Computed properties of Ti4TeS3 (P-6m2)

The starting structure is that of TiS (P6_3/mmc), with 1/4 of the S replaced by Te in one ordered arrangement.

Method
VASP relaxed the cell in r2SCAN, with PBE PAW potentials (S, Ti_sv, Te), a 450 eV cutoff, Gaussian smearing of 0.1 eV. A copy was also relaxed with PBE (VASP) and the machine-learned potential PET-MAD-S 1.6.

Computing times, on virtual CPUs of a shared server
Method | k-points | One run
r2SCAN (VASP) | 13×13×3 | not given
r2SCAN (GPAW) | 13×13×3 | 2.4 min on 8 CPUs
PBE (VASP) | 13×13×3 | not given
SCAN (GPAW) | 13×13×3 | 6.3 min on 2 CPUs
PET-MAD-S 1.6 | n/a | under 1 s on 1 CPU
One run is the wall time to compute the 8-atom cell from scratch, at fixed geometry with those k-points, plus any analysis of its bands, orbitals and charges, which differs between methods.

The density of states is a broadened average over interpolated bands, and can be 20% or more from the value at the Fermi level itself. The formation energy's elemental references include the S8 molecule.

Structure
The crystal is hexagonal (P-6m2). Its primitive cell in POSCAR format:
Ti4TeS3
1.0
3.3695 0 0
-1.6847 2.9181 0
0 0 13.3027
S Ti Te
3 4 1
Direct
0.3333 0.6667 0.7365
0.3333 0.6667 0.2635
0.6667 0.3333 0.5
0 0 0.6179
0 0 0.8514
0 0 0.1486
0 0 0.3821
0.6667 0.3333 0

Properties
Property | Method and value
Formation energy (eV/atom) | r2SCAN gives −1.315, PBE gives −1.179, PET-MAD-S 1.6 gives −1.353
Bulk modulus (GPa) | PET-MAD-S 1.6 gives 117
Density of states within 0.4 eV of E_F (states/eV per atom) | r2SCAN gives 0.68, PBE gives 0.71

The tight-binding model GFN1-xTB has no result, as it relaxes the crystal to another structure.

Stability
At 0 K, local-orbital PBE in the program CP2K finds no imaginary vibration at the zone centre, though PET-MAD-S 1.6 finds it unstable, with imaginary vibration in a supercell of 32 atoms (down to 89i cm⁻¹).